Relaxed structures: ZnSiO3

In ZnSiO3, every Si atom was replaced by Ge or Sn. Each began in the structure of ZnSiO3, and the atoms and the lattice relaxed within its symmetry.

ZnGeO3 (R32), relaxed in PBEsol (VASP):
{"group": "R32", "cell": {"a": 5.061, "c": 13.334}, "sites": [["Ge", "6c", 0, 0, 0.3977], ["O", "9d", 0, 0.6653, 0], ["O", "9e", 0, 0.2794, 0.5], ["Zn", "6c", 0, 0, 0.1128]]}

ZnGeO3 (R32), held on the lattice of ZnSiO3, relaxed in PBEsol (VASP):
{"group": "R32", "cell": {"a": 4.916, "c": 12.773}, "sites": [["Ge", "6c", 0, 0, 0.3966], ["O", "9d", 0, 0.6702, 0], ["O", "9e", 0, 0.2818, 0.5], ["Zn", "6c", 0, 0, 0.1124]]}
